Relaxed structures: CoPdNiSi6

In CoPdNiSi6, one Ni atom in 4 was replaced by Ru or Pt. All runs used one cell of 36 atoms, in which the atoms and the lattice relaxed.

CoPdNiSi6 (P3m1), relaxed in PBEsol (VASP):
{"group": "P3m1", "cell": {"a": 3.827, "c": 9.69}, "sites": [["Co", "1c", "2/3", "1/3", 0.3268], ["Ni", "1b", "1/3", "2/3", 0.0061], ["Pd", "1a", 0, 0, 0.667], ["Si", "1a", 0, 0, 0.4019], ["Si", "1a", 0, 0, 0.9272], ["Si", "1b", "1/3", "2/3", 0.2504], ["Si", "1b", "1/3", "2/3", 0.7687], ["Si", "1c", "2/3", "1/3", 0.093], ["Si", "1c", "2/3", "1/3", 0.559]]}

Ru substituting for Ni in CoPdNiSi6 (P3m1), 1 in 4, relaxed in r2SCAN (VASP):
{"group": "P3m1", "cell": {"a": 7.669, "c": 9.785}, "sites": [["Co", "1c", "2/3", "1/3", 0.6807], ["Co", "3d", 0.1682, 0.3364, 0.6687], ["Ni", "3d", 0.0007, 0.5004, 0.9921], ["Pd", "1b", "1/3", "2/3", 0.3258], ["Pd", "3d", 0.3402, 0.1701, 0.3383], ["Ru", "1a", 0, 0, 0.9982], ["Si", "1a", 0, 0, 0.2427], ["Si", "1a", 0, 0, 0.7466], ["Si", "1b", "1/3", "2/3", 0.0676], ["Si", "1b", "1/3", "2/3", 0.5922], ["Si", "1c", "2/3", "1/3", 0.4524], ["Si", "1c", "2/3", "1/3", 0.9103], ["Si", "3d", 0.0013, 0.5007, 0.7512], ["Si", "3d", 0.1671, 0.3343, 0.4393], ["Si", "3d", 0.1687, 0.3374, 0.9026], ["Si", "3d", 0.3351, 0.1676, 0.6007], ["Si", "3d", 0.3412, 0.1706, 0.0756], ["Si", "3d", 0.5009, 0.0017, 0.2261]]}

Ru substituting for Ni in CoPdNiSi6 (P3m1), 1 in 4, relaxed in PBEsol (VASP):
{"group": "P3m1", "cell": {"a": 7.681, "c": 9.74}, "sites": [["Co", "1c", "2/3", "1/3", 0.6798], ["Co", "3d", 0.1682, 0.3364, 0.6685], ["Ni", "3d", 0.0006, 0.5003, 0.9927], ["Pd", "1b", "1/3", "2/3", 0.3257], ["Pd", "3d", 0.3397, 0.1699, 0.3382], ["Ru", "1a", 0, 0, 0.9979], ["Si", "1a", 0, 0, 0.2438], ["Si", "1a", 0, 0, 0.7456], ["Si", "1b", "1/3", "2/3", 0.0675], ["Si", "1b", "1/3", "2/3", 0.5926], ["Si", "1c", "2/3", "1/3", 0.4497], ["Si", "1c", "2/3", "1/3", 0.9107], ["Si", "3d", 0.0013, 0.5007, 0.7505], ["Si", "3d", 0.1673, 0.3346, 0.4375], ["Si", "3d", 0.1687, 0.3375, 0.9037], ["Si", "3d", 0.335, 0.1675, 0.6006], ["Si", "3d", 0.3409, 0.1704, 0.0752], ["Si", "3d", 0.5009, 0.0019, 0.2286]]}

Pt substituting for Ni in CoPdNiSi6 (P3m1), 1 in 4, relaxed in r2SCAN (VASP):
{"group": "P3m1", "cell": {"a": 7.696, "c": 9.769}, "sites": [["Co", "1c", "2/3", "1/3", 0.6796], ["Co", "3d", 0.1674, 0.3348, 0.6693], ["Ni", "3d", 0.0015, 0.5008, 0.9921], ["Pd", "1b", "1/3", "2/3", 0.3277], ["Pd", "3d", 0.3399, 0.1699, 0.3368], ["Pt", "1a", 0, 0, 0.9992], ["Si", "1a", 0, 0, 0.2505], ["Si", "1a", 0, 0, 0.7407], ["Si", "1b", "1/3", "2/3", 0.071], ["Si", "1b", "1/3", "2/3", 0.5937], ["Si", "1c", "2/3", "1/3", 0.4502], ["Si", "1c", "2/3", "1/3", 0.9085], ["Si", "3d", 0.0001, 0.5001, 0.7488], ["Si", "3d", 0.0005, 0.5003, 0.2282], ["Si", "3d", 0.1674, 0.3349, 0.4391], ["Si", "3d", 0.1721, 0.3442, 0.9016], ["Si", "3d", 0.3361, 0.168, 0.5992], ["Si", "3d", 0.3487, 0.1743, 0.0777]]}

Pt substituting for Ni in CoPdNiSi6 (P3m1), 1 in 4, relaxed in PBEsol (VASP):
{"group": "P3m1", "cell": {"a": 7.699, "c": 9.748}, "sites": [["Co", "1c", "2/3", "1/3", 0.6788], ["Co", "3d", 0.1675, 0.3349, 0.6692], ["Ni", "3d", 0.0014, 0.5007, 0.9926], ["Pd", "1b", "1/3", "2/3", 0.3278], ["Pd", "3d", 0.3394, 0.1697, 0.3369], ["Pt", "1a", 0, 0, 0.9988], ["Si", "1a", 0, 0, 0.2505], ["Si", "1a", 0, 0, 0.7404], ["Si", "1b", "1/3", "2/3", 0.071], ["Si", "1b", "1/3", "2/3", 0.5938], ["Si", "1c", "2/3", "1/3", 0.4481], ["Si", "1c", "2/3", "1/3", 0.9086], ["Si", "3d", 0.0001, 0.5, 0.7484], ["Si", "3d", 0.0003, 0.5002, 0.2302], ["Si", "3d", 0.1676, 0.3351, 0.438], ["Si", "3d", 0.1721, 0.3442, 0.9021], ["Si", "3d", 0.3358, 0.1679, 0.5991], ["Si", "3d", 0.3484, 0.1742, 0.0776]]}
